Computed properties of Y2MnFeO6 (P-6m2)

The starting structure is that of YMnO3 (P6_3/mmc), with 1/2 of the Mn replaced by Fe in one ordered arrangement.

Method
We optimised the atoms and lattice with plane-wave PBEsol, keeping the symmetry. We then ran r2SCAN and the hybrid HSE06 on the result. For comparison we relaxed it with the machine-learned potential PET-OMat-S.

Computing times, on virtual CPUs of a shared Intel Xeon (Granite Rapids) server
Method | k-points | One run
PBEsol | 10×10×3 | 2.3 min on 1 CPU
r2SCAN | 10×10×3 | 3 min on 1 CPU
HSE06 | 6×6×2 | 79 s on 8 CPUs
PET-OMat-S | n/a | under 1 s on 1 CPU
One run is the wall time to compute the 10-atom cell from scratch, at fixed geometry with those k-points, plus any analysis of its bands, orbitals and charges, which differs between methods.

A machine-learned potential finds that this structure, once disturbed, distorts and gains at least 16 meV per atom. The density of states is a broadened average over interpolated bands, and can be 20% or more from the value at the Fermi level itself. PBEsol often misses the gap of magnetic compounds like this one. The formation energy's elemental references include antiferromagnetic fcc Mn. Bulk Y2MnFeO6 was computed with parallel spins. At its relaxed geometry under PBEsol, the lower of two antiparallel starts ends about 145 meV per magnetic atom lower, so the moment, gap and stability given are not the ground state's.

Structure
Hexagonal, P-6m2 (No. 187), with a = 3.560 Å, c = 11.156 Å
O 2h (1/3, 2/3, 0.1661), 2i (2/3, 1/3, 0.3344), 1a (0, 0, 0), 1b (0, 0, 1/2)
Mn 1f (2/3, 1/3, 1/2)
Fe 1c (1/3, 2/3, 0)
Y 2g (0, 0, 0.2481)

Properties
Property | Method and value
Formation energy (eV/atom) | PBEsol gives −2.549
Spin moment per atom (μB) | PBEsol gives 0.82, r2SCAN gives 0.89, HSE06 gives 0.90
Volume per atom (Å³) | PBEsol gives 12.25, PET-OMat-S gives 12.91
Bulk modulus (GPa) | PET-OMat-S gives 156
Density of states at E_F (states/eV per atom) | PBEsol gives 0.29, r2SCAN gives 0.08

It has no band gap in PBEsol, and the states at the Fermi level are mainly Fe d and O p.

Stability
At 0 K, PET-OMat-S finds it unstable, with imaginary vibration in a supercell of 40 atoms (down to 120i cm⁻¹).